Relaxed structures: PdNiAuIn2

In PdNiAuIn2, a fraction x of the Au atoms was replaced by Ag. Every composition used one cell of 15 atoms with 3 of these sites, and the atoms and the lattice relaxed.

PdNiAuIn2 (P3m1), relaxed in r2SCAN:
{"group": "P3m1", "cell": {"a": 4.363, "c": 5.452}, "sites": [["Au", "1a", 0, 0, 0.6482], ["In", "1b", "1/3", "2/3", 0.9354], ["In", "1c", "2/3", "1/3", 0.3854], ["Ni", "1c", "2/3", "1/3", 0.8826], ["Pd", "1a", 0, 0, 0.1484]]}

PdNiAuIn2 (P3m1), relaxed in PBEsol:
{"group": "P3m1", "cell": {"a": 4.339, "c": 5.413}, "sites": [["Au", "1a", 0, 0, 0.6482], ["In", "1b", "1/3", "2/3", 0.9345], ["In", "1c", "2/3", "1/3", 0.3859], ["Ni", "1c", "2/3", "1/3", 0.8833], ["Pd", "1a", 0, 0, 0.1481]]}

PdNiAuIn2 (P3m1), relaxed in HSE06:
{"group": "P3m1", "cell": {"a": 4.364, "c": 5.469}, "sites": [["Au", "1a", 0, 0, 0.6491], ["In", "1b", "1/3", "2/3", 0.9343], ["In", "1c", "2/3", "1/3", 0.3847], ["Ni", "1c", "2/3", "1/3", 0.8825], ["Pd", "1a", 0, 0, 0.1493]]}

PdNiAuIn2 (P3m1), relaxed in HISS:
{"group": "P3m1", "cell": {"a": 4.343, "c": 5.463}, "sites": [["Au", "1a", 0, 0, 0.6497], ["In", "1b", "1/3", "2/3", 0.9335], ["In", "1c", "2/3", "1/3", 0.3846], ["Ni", "1c", "2/3", "1/3", 0.8823], ["Pd", "1a", 0, 0, 0.15]]}

Pd3Ni3AgAu2In6 (R3), relaxed in PBEsol:
{"group": "R3", "cell": {"a": 7.518, "c": 16.24}, "sites": [["Ag", "3a", 0, 0, 0.8829], ["Au", "3a", 0, 0, 0.2163], ["Au", "3a", 0, 0, 0.5492], ["In", "9b", 0, 0.6664, 0.7949], ["In", "9b", 0.0024, 0.3352, 0.6458], ["Ni", "9b", 0.0004, 0.6643, 0.9605], ["Pd", "3a", 0, 0, 0.0492], ["Pd", "3a", 0, 0, 0.3825], ["Pd", "3a", 0, 0, 0.716]]}

Pd3Ni3AgAu2In6 (R3), relaxed in HSE06:
{"group": "R3", "cell": {"a": 7.564, "c": 16.43}, "sites": [["Ag", "3a", 0, 0, 0.8829], ["Au", "3a", 0, 0, 0.2167], ["Au", "3a", 0, 0, 0.5495], ["In", "9b", 0, 0.6646, 0.7943], ["In", "9b", 0.0018, 0.334, 0.6463], ["Ni", "9b", 0.001, 0.6654, 0.9602], ["Pd", "3a", 0, 0, 0.0495], ["Pd", "3a", 0, 0, 0.3828], ["Pd", "3a", 0, 0, 0.7164]]}

Pd3Ni3AgAu2In6 (R3), relaxed in HISS:
{"group": "R3", "cell": {"a": 7.527, "c": 16.424}, "sites": [["Ag", "3a", 0, 0, 0.883], ["Au", "3a", 0, 0, 0.2169], ["Au", "3a", 0, 0, 0.5497], ["In", "9b", 0, 0.3346, 0.3128], ["In", "9b", 0.0002, 0.6639, 0.7941], ["Ni", "9b", 0.0006, 0.6684, 0.2934], ["Pd", "3a", 0, 0, 0.0496], ["Pd", "3a", 0, 0, 0.383], ["Pd", "3a", 0, 0, 0.7167]]}

Pd3Ni3Ag2AuIn6 (R3), relaxed in PBEsol:
{"group": "R3", "cell": {"a": 7.523, "c": 16.237}, "sites": [["Ag", "3a", 0, 0, 0.5494], ["Ag", "3a", 0, 0, 0.8829], ["Au", "3a", 0, 0, 0.216], ["In", "9b", 0.0002, 0.6671, 0.128], ["In", "9b", 0.0004, 0.336, 0.3133], ["Ni", "9b", 0.0032, 0.6669, 0.9602], ["Pd", "3a", 0, 0, 0.0489], ["Pd", "3a", 0, 0, 0.3824], ["Pd", "3a", 0, 0, 0.7158]]}

Pd3Ni3Ag2AuIn6 (R3), relaxed in HSE06:
{"group": "R3", "cell": {"a": 7.571, "c": 16.454}, "sites": [["Ag", "3a", 0, 0, 0.5494], ["Ag", "3a", 0, 0, 0.883], ["Au", "3a", 0, 0, 0.2164], ["In", "9b", 0.0001, 0.669, 0.1271], ["In", "9b", 0.0009, 0.3352, 0.3142], ["Ni", "9b", 0.0025, 0.6674, 0.9599], ["Pd", "3a", 0, 0, 0.049], ["Pd", "3a", 0, 0, 0.3828], ["Pd", "3a", 0, 0, 0.7161]]}

Pd3Ni3Ag2AuIn6 (R3), relaxed in HISS:
{"group": "R3", "cell": {"a": 7.536, "c": 16.451}, "sites": [["Ag", "3a", 0, 0, 0.5496], ["Ag", "3a", 0, 0, 0.8831], ["Au", "3a", 0, 0, 0.2166], ["In", "9b", 0.0002, 0.3322, 0.6475], ["In", "9b", 0.003, 0.6667, 0.7936], ["Ni", "9b", 0.0018, 0.6675, 0.9597], ["Pd", "3a", 0, 0, 0.049], ["Pd", "3a", 0, 0, 0.3832], ["Pd", "3a", 0, 0, 0.7163]]}

PdNiAgIn2 (P3m1), relaxed in r2SCAN:
{"group": "P3m1", "cell": {"a": 4.374, "c": 5.454}, "sites": [["Ag", "1a", 0, 0, 0.352], ["In", "1b", "1/3", "2/3", 0.0556], ["In", "1c", "2/3", "1/3", 0.6179], ["Ni", "1c", "2/3", "1/3", 0.1211], ["Pd", "1a", 0, 0, 0.8535]]}

PdNiAgIn2 (P3m1), relaxed in HSE06:
{"group": "P3m1", "cell": {"a": 4.379, "c": 5.485}, "sites": [["Ag", "1a", 0, 0, 0.3515], ["In", "1b", "1/3", "2/3", 0.0545], ["In", "1c", "2/3", "1/3", 0.6201], ["Ni", "1c", "2/3", "1/3", 0.1208], ["Pd", "1a", 0, 0, 0.8532]]}

PdNiAgIn2 (P3m1), relaxed in HISS:
{"group": "P3m1", "cell": {"a": 4.361, "c": 5.482}, "sites": [["Ag", "1a", 0, 0, 0.6491], ["In", "1b", "1/3", "2/3", 0.9459], ["In", "1c", "2/3", "1/3", 0.3788], ["Ni", "1c", "2/3", "1/3", 0.8786], ["Pd", "1a", 0, 0, 0.1476]]}
